Relaxed structures: In2Ga2Se3Te

The amount of As in a sheet of In2Ga2Se3Te was varied, by putting it in place of one Se atom (site 3 of 3) in cells of 32 and 16 atoms. In each cell the atoms and the in-plane lattice relaxed.

A sheet of In2Ga2Se3Te, relaxed in PBEsol (GPAW):
8
Lattice="3.9268 0 0 0 6.814 0 0 0 18.2885" pbc="T T F"
Se 0 0.038 6.51
Se 1.963 3.342 6.542
Ga 0 2.238 7.63
In 1.963 5.676 7.839
In 0 2.242 10.226
Ga 1.963 5.68 10.448
Se 0 6.765 11.53
Te 1.963 3.432 11.809

As substituting for Se (site 3 of 3) in a sheet of In2Ga2Se3Te, 8.33% As, spin-polarized, relaxed in PBEsol (GPAW):
32
Lattice="7.7779 6.8704 0 -7.7779 6.8704 0 0 0 18.2885" pbc="T T F"
Se 0 0.048 6.478
Se -1.943 3.374 6.541
Se 1.943 3.374 6.541
Se -3.879 6.916 6.491
Se 3.879 6.916 6.491
Se -1.947 10.255 6.527
Se 1.947 10.255 6.527
Se 0 6.919 6.583
Ga 0 2.242 7.614
Ga -3.885 9.119 7.604
Ga 3.885 9.119 7.604
Ga 0 9.158 7.647
In -5.833 5.729 7.815
In 5.833 5.729 7.815
In -1.967 5.706 7.878
In 1.967 5.706 7.878
In 0 2.234 10.213
In -3.865 9.09 10.198
In 3.865 9.09 10.198
In 0 9.032 10.252
Ga -5.831 5.741 10.42
Ga 5.831 5.741 10.42
Ga -1.89 5.748 10.507
Ga 1.89 5.748 10.507
Se -3.896 6.825 11.526
Se 3.896 6.825 11.526
Se 0 13.695 11.525
As 0 6.835 11.607
Te -1.969 3.444 11.804
Te 1.969 3.444 11.804
Te -1.948 10.379 11.796
Te 1.948 10.379 11.796

As substituting for Se (site 3 of 3) in a sheet of In2Ga2Se3Te, 16.7% As, spin-polarized, relaxed in PBEsol (GPAW) (doubtful):
16
Lattice="3.9388 6.8708 0 -7.8775 0 0 0 0 18.2885" pbc="T T F"
Se 0 0.05 6.516
Se -5.922 3.367 6.535
Se -1.956 3.367 6.535
Se -3.939 0.041 6.571
Ga -3.939 2.285 7.614
Ga 0 2.254 7.635
In -1.989 5.707 7.847
In 1.989 5.707 7.847
In -3.939 2.227 10.217
In 0 2.251 10.235
Ga -1.942 5.747 10.479
Ga 1.942 5.747 10.479
Se -3.939 6.808 11.499
As 0 6.835 11.475
Te -1.983 3.461 11.789
Te 1.983 3.461 11.789
